Orthorhombic TaNb3W5 from first principles

TaNb3W5 was derived from Nb4W5 (I4/mmm) by replacing 25% of the Nb by Ta in an ordered pattern.

We optimised the atoms and lattice with plane-wave r2SCAN in our DFT code, keeping the symmetry. For comparison we relaxed it with the hybrid HSE06 (our DFT code) and the machine-learned potential PET-OMat-S.

Computing times, on virtual CPUs of a shared Intel Xeon server
Method | k-points | One run
r2SCAN (our DFT code) | 9×9×9 | 2.8 min on 2 CPUs
r2SCAN (VASP) | 9×9×9 | not given
r2SCAN-L (VASP) | 9×9×9 | not given
r2SCAN+D3(BJ)-ATM (our DFT code) | 9×9×9 | 3.9 min on 1 CPU
HSE06 (our DFT code) | 9×9×9 | 2.2 min on 16 CPUs
PET-OMat-S | n/a | under 1 s on 1 CPU
One run is the wall time to compute the 9-atom cell from scratch, at fixed geometry with those k-points, plus any analysis of its bands, orbitals and charges, which differs between methods.

HSE06 tends to make a metal's bands too wide and its moments too large, so a GGA is often nearer to measurement. The density of states is a broadened average over interpolated bands, and can be 20% or more from the value at the Fermi level itself.

The crystal is orthorhombic (Imm2). Its primitive cell in JSON:
{"lattice_angstrom": [[0.0, -3.2091, 0.0], [-0.0004, -1.6045, 6.8417], [-6.8417, 1.6045, 0.0004]], "species": ["Ta", "Nb", "Nb", "Nb", "W", "W", "W", "W", "W"], "fractional": [[0.6726, 0.3274, 0.6726], [0.3279, 0.6721, 0.3279], [0.9998, 0.6727, 0.6722], [0.9998, 0.3278, 0.3273], [0.9996, 0.0004, 0.9996], [0.666, 0.0003, 0.3324], [0.3341, 0.9997, 0.668], [0.3341, 0.332, 0.0003], [0.666, 0.6676, 0.9997]]}

Formation energy (eV/atom): r2SCAN gives −0.051, HSE06 gives −0.051, PET-OMat-S gives −0.041
Volume per atom (Å³): r2SCAN gives 16.69, HSE06 gives 16.57, PET-OMat-S gives 17.00
Bulk modulus (GPa): PET-OMat-S gives 235
Density of states within 0.4 eV of E_F (states/eV per atom): r2SCAN gives 0.63, HSE06 gives 0.56

It has no band gap in r2SCAN, and the states at the Fermi level are mainly W d and Nb d. It has none in HSE06 either.

At 0 K, PET-OMat-S finds no imaginary vibration in a supercell of 36 atoms.